Relaxed structures: Mo2SeTe3

A uniaxial stress strained a sheet of Mo2SeTe3 along a shortest lattice vector. Positive strain is tensile. The atoms and the rest of the lattice relaxed, so that the only stress is the imposed one.

A sheet of Mo2SeTe3, relaxed in PBE (GPAW):
6
Lattice="0 -6.0341 0 3.4869 0 0 0 0 16.7012" pbc="T T F"
Te 0.872 -3.516 6.51
Te 2.615 -0.509 6.568
Mo 0.872 -5.499 8.375
Mo 2.615 -2.549 8.373
Se 0.872 -3.518 9.977
Te 2.615 -0.51 10.198

A sheet of Mo2SeTe3, -1% uniaxial strain along a shortest lattice vector, relaxed in PBE (GPAW):
6
Lattice="0 -6.0475 0 3.4521 0 0 0 0 16.7012" pbc="T T F"
Te 0.863 -3.526 6.505
Te 2.589 -0.512 6.563
Mo 0.863 -5.508 8.375
Mo 2.589 -2.551 8.374
Se 0.863 -3.528 9.982
Te 2.589 -0.513 10.202

A sheet of Mo2SeTe3, -0.5% uniaxial strain along a shortest lattice vector, relaxed in PBE (GPAW):
6
Lattice="0 -6.0409 0 3.4695 0 0 0 0 16.7012" pbc="T T F"
Te 0.867 -3.521 6.508
Te 2.602 -0.51 6.565
Mo 0.867 -5.504 8.375
Mo 2.602 -2.55 8.374
Se 0.867 -3.523 9.979
Te 2.602 -0.511 10.2

A sheet of Mo2SeTe3, +0.5% uniaxial strain along a shortest lattice vector, relaxed in PBE (GPAW):
6
Lattice="0 -6.0272 0 3.5044 0 0 0 0 16.7012" pbc="T T F"
Te 0.876 -3.511 6.512
Te 2.628 -0.508 6.57
Mo 0.876 -5.495 8.375
Mo 2.628 -2.548 8.373
Se 0.876 -3.513 9.974
Te 2.628 -0.508 10.195

A sheet of Mo2SeTe3, +1% uniaxial strain along a shortest lattice vector, relaxed in PBE (GPAW):
6
Lattice="0 -6.02 0 3.5218 0 0 0 0 16.7012" pbc="T T F"
Te 0.88 -3.506 6.515
Te 2.641 -0.506 6.573
Mo 0.88 -5.49 8.375
Mo 2.641 -2.546 8.373
Se 0.88 -3.508 9.972
Te 2.641 -0.507 10.193

A sheet of Mo2SeTe3, +1% uniaxial strain along a shortest lattice vector, other dimensions held, relaxed in PBE (GPAW):
6
Lattice="0 -6.0341 0 3.5218 0 0 0 0 16.7012" pbc="T T F"
Te 0.88 -3.515 6.516
Te 2.641 -0.508 6.575
Mo 0.88 -5.502 8.375
Mo 2.641 -2.552 8.373
Se 0.88 -3.516 9.97
Te 2.641 -0.508 10.191
